Relaxed structures: Hf4Zr4C3N5

Shear strain was applied to Hf4Zr4C3N5 between [100] and [010]. The strain is the decrease of the right angle between them, in hundredths of a radian. Indices refer to the conventional cell of the ordered crystal (Cm). Only the atoms relaxed in the strained cells.

Hf4Zr4C3N5 (Cm), +1.8% shear strain between [100] and [010], relaxed in PBEsol:
16
Lattice="-5.378 -1.6636 0 -5.3489 1.5671 0 1.9563 0.0176 -11.0282" pbc="T T T"
N -4.839 -0.042 -10.363
Zr -0.952 -0.006 -9.641
N -7.782 -0.069 -8.972
Zr -3.903 -0.043 -8.263
C -0.013 -0.001 -7.578
Hf -6.802 -0.053 -6.898
N -2.893 -0.024 -6.202
Zr -9.742 -0.088 -5.517
N -5.872 -0.054 -4.847
Hf -1.955 -0.024 -4.118
C -8.748 -0.077 -3.448
Zr -4.882 -0.044 -2.764
C -1.003 -0.01 -2.037
Hf -7.805 -0.063 -1.386
N -3.931 -0.039 -0.664
Hf -0.02 -0.004 -0.01

Hf4Zr4C3N5 (Cm), +3.6% shear strain between [100] and [010], relaxed in PBEsol:
16
Lattice="-5.3925 -1.7119 0 -5.3344 1.5188 0 1.9563 0.0352 -11.0282" pbc="T T T"
N -4.839 -0.084 -10.363
Zr -0.951 -0.012 -9.641
N -7.781 -0.138 -8.973
Zr -3.904 -0.086 -8.263
C -0.013 -0.002 -7.578
Hf -6.8 -0.105 -6.899
N -2.893 -0.049 -6.202
Zr -9.742 -0.176 -5.517
N -5.871 -0.107 -4.847
Hf -1.956 -0.048 -4.118
C -8.747 -0.155 -3.449
Zr -4.882 -0.088 -2.764
C -1.004 -0.019 -2.037
Hf -7.804 -0.125 -1.386
N -3.933 -0.078 -0.664
Hf -0.021 -0.007 -0.01

Hf4Zr4C3N5 (Cm), +5.4% shear strain between [100] and [010], relaxed in PBEsol:
16
Lattice="-5.407 -1.7601 0 -5.3198 1.4706 0 1.9563 0.0528 -11.0282" pbc="T T T"
N -4.839 -0.126 -10.363
Zr -0.95 -0.018 -9.641
N -7.78 -0.207 -8.974
Zr -3.906 -0.129 -8.262
C -0.013 -0.003 -7.578
Hf -6.798 -0.158 -6.899
N -2.894 -0.074 -6.201
Zr -9.742 -0.264 -5.518
N -5.87 -0.159 -4.848
Hf -1.958 -0.072 -4.118
C -8.747 -0.232 -3.449
Zr -4.882 -0.132 -2.764
C -1.005 -0.029 -2.037
Hf -7.802 -0.187 -1.386
N -3.935 -0.118 -0.663
Hf -5.342 1.46 -0.01
